Relaxed structures: Sc2TiNbGe2

In Sc2TiNbGe2, every Sc atom was replaced by Y, Zr or Hf. Each began in the structure of Sc2TiNbGe2, and the atoms and the lattice relaxed within its symmetry.

Sc2TiNbGe2 (P-4m2), relaxed in LDA (SIESTA):
{"group": "P-4m2", "cell": {"a": 3.821, "c": 7.285}, "sites": [["Ge", "2g", 0, 0.5, 0.733], ["Nb", "1b", 0.5, 0.5, 0], ["Sc", "2g", 0, 0.5, 0.3489], ["Ti", "1a", 0, 0, 0]]}

Y2TiNbGe2 (P-4m2), spin-polarized, relaxed in PBEsol (our DFT code):
{"group": "P-4m2", "cell": {"a": 3.988, "c": 7.704}, "sites": [["Ge", "2g", 0, 0.5, 0.7551], ["Nb", "1b", 0.5, 0.5, 0], ["Ti", "1a", 0, 0, 0], ["Y", "2g", 0, 0.5, 0.3471]]}

Zr2TiNbGe2 (P-4m2), relaxed in PBEsol (our DFT code):
{"group": "P-4m2", "cell": {"a": 3.787, "c": 7.474}, "sites": [["Ge", "2g", 0, 0.5, 0.7392], ["Nb", "1b", 0.5, 0.5, 0], ["Ti", "1a", 0, 0, 0], ["Zr", "2g", 0, 0.5, 0.3621]]}

Hf2TiNbGe2 (P-4m2), relaxed in PBEsol (our DFT code):
{"group": "P-4m2", "cell": {"a": 3.765, "c": 7.406}, "sites": [["Ge", "2g", 0, 0.5, 0.7375], ["Hf", "2g", 0, 0.5, 0.3631], ["Nb", "1b", 0.5, 0.5, 0], ["Ti", "1a", 0, 0, 0]]}

Hf2TiNbGe2 (P-4m2), relaxed in LDA (SIESTA):
{"group": "P-4m2", "cell": {"a": 3.735, "c": 7.359}, "sites": [["Ge", "2g", 0, 0.5, 0.7355], ["Hf", "2g", 0, 0.5, 0.3629], ["Nb", "1b", 0.5, 0.5, 0], ["Ti", "1a", 0, 0, 0]]}

Y2TiNbGe2 (P-4m2), held on the lattice of Sc2TiNbGe2, spin-polarized, relaxed in r2SCAN (our DFT code):
{"group": "P-4m2", "cell": {"a": 3.91, "c": 7.349}, "sites": [["Ge", "2g", 0, 0.5, 0.7501], ["Nb", "1b", 0.5, 0.5, 0], ["Ti", "1a", 0, 0, 0], ["Y", "2g", 0, 0.5, 0.3515]]}

Y2TiNbGe2 (P-4m2), held on the lattice of Sc2TiNbGe2, spin-polarized, relaxed in PBEsol (our DFT code):
{"group": "P-4m2", "cell": {"a": 3.862, "c": 7.315}, "sites": [["Ge", "2g", 0, 0.5, 0.7486], ["Nb", "1b", 0.5, 0.5, 0], ["Ti", "1a", 0, 0, 0], ["Y", "2g", 0, 0.5, 0.3521]]}
